Crystal record: Au4In3Sn3 (P2/c)

Au4In3Sn3 was derived from Ni2In3 (P-3m1) by making a 2 + 2 superlattice of In and Sn (11-20) planes, then replacing Ni by Au.

We optimised the atoms and lattice with plane-wave r2SCAN in our DFT code, keeping the symmetry. For comparison we relaxed it with PBEsol (our DFT code) and the machine-learned potential PET-OMat-S.

Computing times, on virtual CPUs of a shared AMD EPYC server
Method | k-points | One run
r2SCAN (our DFT code) | 6×4×4 | 3.6 min on 2 CPUs
r2SCAN (VASP) | 6×4×4 | not given
PBEsol (our DFT code) | 6×4×4 | 2.3 min on 2 CPUs
r2SCAN (our DFT code, second run) | 6×4×4 | 2.3 min on 2 CPUs
HISS (our DFT code) | 6×4×4 | 2.4 min on 16 CPUs
HSE06 (our DFT code) | 6×4×4 | 2.1 min on 16 CPUs
PET-OMat-S | n/a | under 1 s on 1 CPU
One run is the wall time to compute the 20-atom cell from scratch, at fixed geometry with those k-points, plus any analysis of its bands, orbitals and charges, which differs between methods.

The cell's proportions changed by 23% as it relaxed. The density of states is a broadened average over interpolated bands, and can be 20% or more from the value at the Fermi level itself.

The crystal is monoclinic (P2/c). Its primitive cell in POSCAR format:
Au4In3Sn3
1.0
6.7464 -0.1153 0
-0.1519 7.9163 0
0 0 8.9832
Au Sn In
8 6 6
Direct
0.7845 0.6676 0.9977
0.7924 0.6681 0.5024
0.7845 0.1676 0.2523
0.7924 0.1681 0.7476
0.2155 0.3324 0.9977
0.2076 0.3319 0.5024
0.2155 0.8324 0.2523
0.2076 0.8319 0.7476
0 0 0.9999
0 0.5 0.2501
0.3456 0.6669 0.9973
0.3456 0.1669 0.2527
0.6544 0.3331 0.9973
0.6544 0.8331 0.2527
0 0 0.5012
0 0.5 0.7488
0.3514 0.664 0.5024
0.3514 0.164 0.7476
0.6486 0.336 0.5024
0.6486 0.836 0.7476

Method | Formation energy (eV/atom) | Volume per atom (Å³) | Bulk modulus (GPa) | Density of states within 0.4 eV of E_F (states/eV per atom)
r2SCAN | −0.123 | 23.98 | n/a | 0.38
PBEsol | −0.147 | 23.34 | n/a | 0.40
PET-OMat-S | −0.168 | 24.86 | 54 | n/a

It has no band gap in r2SCAN. It has none in HISS or HSE06 either.

At 0 K, PET-OMat-S finds no imaginary vibration in a supercell of 80 atoms.